Relaxed structures: Mo2SSe3

One point defect at a time was put into Mo2SSe3: Se vacancy (site 1 of 3); S-on-Se antisite (site 1 of 3); F interstitial. The perfect cell has 24 atoms. Its lattice was held, and the atoms relaxed.

A neutral Se vacancy (site 1 of 3) in Mo2SSe3 (P3m1), 24-atom cell, relaxed in PBE+D3(BJ) (VASP):
{"group": "P3m1", "cell": {"a": 6.492, "c": 12.569}, "sites": [["Mo", "1a", 0, 0, 0.7474], ["Mo", "1c", "2/3", "1/3", 0.2577], ["Mo", "3d", 0.0002, 0.5001, 0.7479], ["Mo", "3d", 0.1627, 0.3253, 0.2573], ["S", "1a", 0, 0, 0.3783], ["S", "3d", 0.007, 0.5035, 0.377], ["Se", "1c", "2/3", "1/3", 0.6135], ["Se", "1c", "2/3", "1/3", 0.8818], ["Se", "3d", 0.1663, 0.3325, 0.8821], ["Se", "3d", 0.1668, 0.3336, 0.6134], ["Se", "3d", 0.501, 0.0019, 0.1223]]}

A neutral S-on-Se antisite (site 1 of 3) in Mo2SSe3 (P3m1), 24-atom cell, relaxed in PBE+D3(BJ) (VASP):
{"group": "P3m1", "cell": {"a": 6.492, "c": 12.569}, "sites": [["Mo", "1a", 0, 0, 0.7476], ["Mo", "1c", "2/3", "1/3", 0.2559], ["Mo", "3d", 0.0002, 0.5001, 0.7479], ["Mo", "3d", 0.165, 0.3301, 0.2558], ["S", "1a", 0, 0, 0.1336], ["S", "1a", 0, 0, 0.3789], ["S", "3d", 0.0004, 0.5002, 0.3763], ["Se", "1c", "2/3", "1/3", 0.6136], ["Se", "1c", "2/3", "1/3", 0.8819], ["Se", "3d", 0.0001, 0.5, 0.1206], ["Se", "3d", 0.1663, 0.3326, 0.8821], ["Se", "3d", 0.1668, 0.3336, 0.6134]]}

A neutral F interstitial in Mo2SSe3 (P3m1), 24-atom cell, spin-polarized, relaxed in PBE+D3(BJ) (VASP):
{"group": "P3m1", "cell": {"a": 6.492, "c": 12.569}, "sites": [["F", "1a", 0, 0, 0.0041], ["Mo", "1a", 0, 0, 0.2745], ["Mo", "1a", 0, 0, 0.7299], ["Mo", "3d", 0.0012, 0.5006, 0.7288], ["Mo", "3d", 0.5009, 0.0017, 0.2754], ["S", "1b", "1/3", "2/3", 0.3927], ["S", "3d", 0.333, 0.1665, 0.393], ["Se", "1b", "1/3", "2/3", 0.1387], ["Se", "1c", "2/3", "1/3", 0.5976], ["Se", "1c", "2/3", "1/3", 0.8645], ["Se", "3d", 0.1664, 0.3329, 0.5975], ["Se", "3d", 0.1682, 0.3363, 0.8636], ["Se", "3d", 0.3362, 0.1681, 0.1393]]}
